Crystal record: Hf4Zr4AgAuCu2 (P-1)

Hf4Zr4AgAuCu2 was built from Hf2Zr2AgCu (C2/m; itself made from CuZr2 by substitution) by replacing 50% of the Ag by Au in an ordered pattern.

Method
Structure relaxed by PBEsol in the program VASP. Also run on that structure: LAK (VASP). Relaxed separately: the machine-learned potential PET-MAD-S 1.6.

Computing times, on virtual CPUs of a shared server
Method | k-points | One run
PBEsol (VASP) | 5×5×5 | 4 min on 8 CPUs
LAK (VASP) | 5×5×5 | 10 min on 16 CPUs
PET-MAD-S 1.6 | n/a | under 1 s on 1 CPU
One run is the wall time to compute the 12-atom cell from scratch, at fixed geometry with those k-points, plus any analysis of its bands, orbitals and charges, which differs between methods.

The density of states is a broadened average over interpolated bands, and can be 20% or more from the value at the Fermi level itself. The k-mesh alone can make changes of about 3% in the density of states, so its trend here is hardly resolved.

Properties
Property | Method and value
Formation energy (eV/atom) | PBEsol gives −0.204, PET-MAD-S 1.6 gives −0.196
Volume per atom (Å³) | PBEsol gives 19.32, PET-MAD-S 1.6 gives 19.87
Bulk modulus (GPa) | PET-MAD-S 1.6 gives 104
Density of states within 0.4 eV of E_F (states/eV per atom) | PBEsol gives 0.62, LAK gives 0.52

It has no band gap in PBEsol.

Stability
At 0 K, PET-MAD-S 1.6 finds no imaginary vibration in a supercell of 48 atoms.

Structure
data_Hf4Zr4AgAuCu2
_symmetry_space_group_name_H-M 'P-1'
_symmetry_Int_Tables_number 2
_cell_length_a 6.085
_cell_length_b 6.399
_cell_length_c 7.155
_cell_angle_alpha 63.52
_cell_angle_beta 69.6
_cell_angle_gamma 74.76
loop_
_atom_site_label
_atom_site_fract_x
_atom_site_fract_y
_atom_site_fract_z
Cu1 0.999 0.2467 0.0039
Zr1 0.3143 0.339 0.165
Zr2 0.3142 0.8385 0.1655
Au1 0 0.5 0.5
Ag1 0 0 0.5
Hf1 0.6813 0.4178 0.3244
Hf2 0.3215 0.083 0.6744